Computed properties of Mn3Fe3Sn2 (Pm)

This crystal was derived from Mn3Sn (P63/mmc) by replacing 50% of the Mn by Fe in an ordered pattern.

How was it computed?
PBEsol: plane-wave DFT (VASP), gave the structure
PET-OMat-S: machine-learned potential, relaxed for itself
r2SCAN: meta-GGA DFT (VASP), at the PBEsol geometry

Computing times, on virtual CPUs of a shared Intel Xeon server
Method | k-points | One run
PBEsol (VASP) | 8×8×9 | not given
r2SCAN (VASP) | 8×8×9 | not given
OFR2 (VASP) | 8×8×9 | not given
PET-OMat-S | n/a | under 1 s on 1 CPU
PBEsol+DMFT (w2dynamics) | 8×8×8 | 21 min on 16 CPUs
One run is the wall time to compute the 8-atom cell from scratch, at fixed geometry with those k-points, plus any analysis of its bands, orbitals and charges, which differs between methods. DMFT's k-points and times are for primitive cells, which can have fewer atoms, and one run covers its bands and all the iterations of its loop.

The formation energy's elemental references include antiferromagnetic fcc Mn. Bulk Mn3Fe3Sn2 was computed with parallel spins. At its relaxed geometry under PBEsol, one antiparallel start ends about 110 meV per magnetic atom higher, and no other order was tried.

Where are the atoms?
{"space_group": "Pm (No. 6)", "abc_angstrom": [5.366, 4.208, 5.367], "angles": [90, 119.7, 90], "sites": [["Mn", "1a", 0.8513, 0, 0.7002], ["Fe", "1b", 0.1503, 0.5, 0.3014], ["Fe", "1b", 0.6977, 0.5, 0.8484], ["Fe", "1a", 0.3017, 0, 0.1497], ["Mn", "1a", 0.8498, 0, 0.1502], ["Mn", "1b", 0.1491, 0.5, 0.8503], ["Sn", "1a", 0.3352, 0, 0.6661], ["Sn", "1b", 0.6648, 0.5, 0.3336]]}

What does the calculation predict?
Property | PBEsol | PET-OMat-S | r2SCAN
Formation energy (eV/atom) | 0.047 | 0.059 | n/a
Spin moment per atom (μB) | 1.39 | n/a | 1.90
Volume per atom (Å³) | 13.16 | 14.43 | n/a
Bulk modulus (GPa) | n/a | 84 | n/a

It has no band gap in PBEsol, and the states at the Fermi level are mainly Mn d and Fe d. Dynamical mean-field theory (PBEsol+DMFT in w2dynamics; U = 6.6 eV and J = 0.82 eV on Fe d; U = 6 eV and J = 0.76 eV on Mn d) describes the paramagnet at 600 K. Such results depend on U and J. The paramagnet is a bad metal, in which d electrons of Mn scatter too strongly to form quasiparticles, so it has no mass enhancement. It has unscreened d moments of up to 2.4 μB.

What is known of its stability?
At 0 K, PET-OMat-S finds no imaginary vibration in a supercell of 64 atoms. In PBEsol it is unstable against its elements.